Relaxed structures: YRh4NiGa2

One point defect at a time was put into YRh4NiGa2: Ga vacancy (8-fold site); Ga-on-Y antisite. The perfect cell has 32 atoms. Its lattice was held, and the atoms relaxed.

A neutral Ga vacancy (8-fold site) in YRh4NiGa2 (P4/mmm), 32-atom cell, spin-polarized, relaxed in r2SCAN:
{"group": "I4/mmm", "cell": {"a": 8.632, "c": 12.597}, "sites": [["Ga", "2b", 0, 0, 0.5], ["Ga", "4c", 0, 0.5, 0], ["Ga", "8f", 0.25, 0.25, 0.25], ["Ni", "8h", 0.2479, 0.2479, 0], ["Rh", "16n", 0, 0.248, 0.1095], ["Rh", "16n", 0, 0.2485, 0.3876], ["Y", "4d", 0, 0.5, 0.25], ["Y", "4e", 0, 0, 0.2455]]}

A neutral Ga vacancy (8-fold site) in YRh4NiGa2 (P4/mmm), 32-atom cell, spin-polarized, relaxed in PBEsol:
{"group": "I4/mmm", "cell": {"a": 8.602, "c": 12.457}, "sites": [["Ga", "2b", 0, 0, 0.5], ["Ga", "4c", 0, 0.5, 0], ["Ga", "8f", 0.25, 0.25, 0.25], ["Ni", "8h", 0.2485, 0.2485, 0], ["Rh", "16n", 0, 0.2462, 0.1088], ["Rh", "16n", 0, 0.2487, 0.3878], ["Y", "4d", 0, 0.5, 0.25], ["Y", "4e", 0, 0, 0.246]]}

A neutral Ga-on-Y antisite in YRh4NiGa2 (P4/mmm), 32-atom cell, spin-polarized, relaxed in r2SCAN:
{"group": "I4/mmm", "cell": {"a": 8.632, "c": 12.597}, "sites": [["Ga", "2a", 0, 0, 0], ["Ga", "4d", 0, 0.5, 0.25], ["Ga", "4e", 0, 0, 0.2499], ["Ga", "8h", 0.2498, 0.2498, 0], ["Ni", "8f", 0.25, 0.25, 0.25], ["Rh", "16n", 0, 0.2393, 0.1284], ["Rh", "16n", 0, 0.2505, 0.3599], ["Y", "2b", 0, 0, 0.5], ["Y", "4c", 0, 0.5, 0]]}

A neutral Ga-on-Y antisite in YRh4NiGa2 (P4/mmm), 32-atom cell, spin-polarized, relaxed in PBEsol:
{"group": "I4/mmm", "cell": {"a": 8.602, "c": 12.457}, "sites": [["Ga", "2a", 0, 0, 0], ["Ga", "4d", 0, 0.5, 0.25], ["Ga", "4e", 0, 0, 0.2497], ["Ga", "8h", 0.2499, 0.2499, 0.5], ["Ni", "8f", 0.25, 0.25, 0.25], ["Rh", "16n", 0, 0.2389, 0.129], ["Rh", "16n", 0, 0.2495, 0.3593], ["Y", "2b", 0, 0, 0.5], ["Y", "4c", 0, 0.5, 0]]}
